Relaxed structures: MgZnO2

Biaxial strain was applied to MgZnO2 in the (001) plane. Positive strain is tensile. The atoms and the rest of the lattice relaxed, so that the only stress is the imposed one.

MgZnO2 (P-4m2), relaxed in MS2 (VASP):
{"group": "P-4m2", "cell": {"a": 3.236, "c": 9.028}, "sites": [["Mg", "2g", 0, 0.5, 0.1255], ["O", "1b", 0.5, 0.5, 0], ["O", "1c", 0.5, 0.5, 0.5], ["O", "2e", 0, 0, 0.2479], ["Zn", "2g", 0, 0.5, 0.6255]]}

MgZnO2 (P-4m2), relaxed in LDA (SIESTA):
{"group": "P-4m2", "cell": {"a": 3.211, "c": 8.914}, "sites": [["Mg", "2g", 0, 0.5, 0.1274], ["O", "1b", 0.5, 0.5, 0], ["O", "1c", 0.5, 0.5, 0.5], ["O", "2e", 0, 0, 0.2518], ["Zn", "2g", 0, 0.5, 0.6238]]}

MgZnO2 (P-4m2), -1.5% biaxial strain in the (001) plane, relaxed in r2SCAN (VASP):
{"group": "P-4m2", "cell": {"a": 3.182, "c": 9.269}, "sites": [["Mg", "2g", 0, 0.5, 0.1251], ["O", "1b", 0.5, 0.5, 0], ["O", "1c", 0.5, 0.5, 0.5], ["O", "2e", 0, 0, 0.2477], ["Zn", "2g", 0, 0.5, 0.6256]]}

MgZnO2 (P-4m2), -1.5% biaxial strain in the (001) plane, relaxed in PBEsol (Quantum ESPRESSO):
{"group": "P-4m2", "cell": {"a": 3.189, "c": 9.244}, "sites": [["Mg", "2g", 0, 0.5, 0.1259], ["O", "1b", 0.5, 0.5, 0], ["O", "1c", 0.5, 0.5, 0.5], ["O", "2e", 0, 0, 0.2493], ["Zn", "2g", 0, 0.5, 0.6251]]}

MgZnO2 (P-4m2), -1.5% biaxial strain in the (001) plane, relaxed in MS2 (VASP):
{"group": "P-4m2", "cell": {"a": 3.188, "c": 9.231}, "sites": [["Mg", "2g", 0, 0.5, 0.125], ["O", "1b", 0.5, 0.5, 0], ["O", "1c", 0.5, 0.5, 0.5], ["O", "2e", 0, 0, 0.247], ["Zn", "2g", 0, 0.5, 0.6268]]}

MgZnO2 (P-4m2), -1.5% biaxial strain in the (001) plane, relaxed in LDA (SIESTA):
{"group": "P-4m2", "cell": {"a": 3.162, "c": 9.131}, "sites": [["Mg", "2g", 0, 0.5, 0.1272], ["O", "1b", 0.5, 0.5, 0], ["O", "1c", 0.5, 0.5, 0.5], ["O", "2e", 0, 0, 0.2514], ["Zn", "2g", 0, 0.5, 0.6239]]}

MgZnO2 (P-4m2), -3% biaxial strain in the (001) plane, relaxed in r2SCAN (VASP):
{"group": "P-4m2", "cell": {"a": 3.133, "c": 9.462}, "sites": [["Mg", "2g", 0, 0.5, 0.1248], ["O", "1b", 0.5, 0.5, 0], ["O", "1c", 0.5, 0.5, 0.5], ["O", "2e", 0, 0, 0.2474], ["Zn", "2g", 0, 0.5, 0.6259]]}

MgZnO2 (P-4m2), -3% biaxial strain in the (001) plane, relaxed in PBEsol (Quantum ESPRESSO):
{"group": "P-4m2", "cell": {"a": 3.14, "c": 9.436}, "sites": [["Mg", "2g", 0, 0.5, 0.1257], ["O", "1b", 0.5, 0.5, 0], ["O", "1c", 0.5, 0.5, 0.5], ["O", "2e", 0, 0, 0.249], ["Zn", "2g", 0, 0.5, 0.6252]]}

MgZnO2 (P-4m2), -3% biaxial strain in the (001) plane, relaxed in MS2 (VASP):
{"group": "P-4m2", "cell": {"a": 3.139, "c": 9.432}, "sites": [["Mg", "2g", 0, 0.5, 0.125], ["O", "1b", 0.5, 0.5, 0], ["O", "1c", 0.5, 0.5, 0.5], ["O", "2e", 0, 0, 0.2474], ["Zn", "2g", 0, 0.5, 0.6259]]}

MgZnO2 (P-4m2), -3% biaxial strain in the (001) plane, relaxed in LDA (SIESTA):
{"group": "P-4m2", "cell": {"a": 3.114, "c": 9.333}, "sites": [["Mg", "2g", 0, 0.5, 0.1268], ["O", "1b", 0.5, 0.5, 0], ["O", "1c", 0.5, 0.5, 0.5], ["O", "2e", 0, 0, 0.251], ["Zn", "2g", 0, 0.5, 0.6242]]}

MgZnO2 (P-4m2), -4.5% biaxial strain in the (001) plane, relaxed in r2SCAN (VASP):
{"group": "P-4m2", "cell": {"a": 3.085, "c": 9.634}, "sites": [["Mg", "2g", 0, 0.5, 0.1246], ["O", "1b", 0.5, 0.5, 0], ["O", "1c", 0.5, 0.5, 0.5], ["O", "2e", 0, 0, 0.2471], ["Zn", "2g", 0, 0.5, 0.6261]]}

MgZnO2 (P-4m2), -4.5% biaxial strain in the (001) plane, relaxed in PBEsol (Quantum ESPRESSO):
{"group": "P-4m2", "cell": {"a": 3.092, "c": 9.617}, "sites": [["Mg", "2g", 0, 0.5, 0.1255], ["O", "1b", 0.5, 0.5, 0], ["O", "1c", 0.5, 0.5, 0.5], ["O", "2e", 0, 0, 0.2487], ["Zn", "2g", 0, 0.5, 0.6253]]}

MgZnO2 (P-4m2), -4.5% biaxial strain in the (001) plane, relaxed in MS2 (VASP):
{"group": "P-4m2", "cell": {"a": 3.091, "c": 9.6}, "sites": [["Mg", "2g", 0, 0.5, 0.1247], ["O", "1b", 0.5, 0.5, 0], ["O", "1c", 0.5, 0.5, 0.5], ["O", "2e", 0, 0, 0.247], ["Zn", "2g", 0, 0.5, 0.6262]]}

MgZnO2 (P-4m2), -4.5% biaxial strain in the (001) plane, relaxed in LDA (SIESTA):
{"group": "P-4m2", "cell": {"a": 3.066, "c": 9.52}, "sites": [["Mg", "2g", 0, 0.5, 0.1264], ["O", "1b", 0.5, 0.5, 0], ["O", "1c", 0.5, 0.5, 0.5], ["O", "2e", 0, 0, 0.2505], ["Zn", "2g", 0, 0.5, 0.6244]]}

MgZnO2 (P-4m2), -4.5% biaxial strain in the (001) plane, other dimensions held, relaxed in r2SCAN (VASP):
{"group": "P-4m2", "cell": {"a": 3.085, "c": 9.074}, "sites": [["Mg", "2g", 0, 0.5, 0.1244], ["O", "1b", 0.5, 0.5, 0], ["O", "1c", 0.5, 0.5, 0.5], ["O", "2e", 0, 0, 0.2465], ["Zn", "2g", 0, 0.5, 0.6264]]}

MgZnO2 (P-4m2), -4.5% biaxial strain in the (001) plane, other dimensions held, relaxed in PBEsol (Quantum ESPRESSO):
{"group": "P-4m2", "cell": {"a": 3.092, "c": 9.04}, "sites": [["Mg", "2g", 0, 0.5, 0.1251], ["O", "1b", 0.5, 0.5, 0], ["O", "1c", 0.5, 0.5, 0.5], ["O", "2e", 0, 0, 0.2478], ["Zn", "2g", 0, 0.5, 0.626]]}

MgZnO2 (P-4m2), -4.5% biaxial strain in the (001) plane, other dimensions held, relaxed in MS2 (VASP):
{"group": "P-4m2", "cell": {"a": 3.091, "c": 9.03}, "sites": [["Mg", "2g", 0, 0.5, 0.1249], ["O", "1b", 0.5, 0.5, 0], ["O", "1c", 0.5, 0.5, 0.5], ["O", "2e", 0, 0, 0.2472], ["Zn", "2g", 0, 0.5, 0.6259]]}

MgZnO2 (P-4m2), -4.5% biaxial strain in the (001) plane, other dimensions held, relaxed in LDA (SIESTA):
{"group": "P-4m2", "cell": {"a": 3.066, "c": 8.917}, "sites": [["Mg", "2g", 0, 0.5, 0.1261], ["O", "1b", 0.5, 0.5, 0], ["O", "1c", 0.5, 0.5, 0.5], ["O", "2e", 0, 0, 0.2496], ["Zn", "2g", 0, 0.5, 0.625]]}
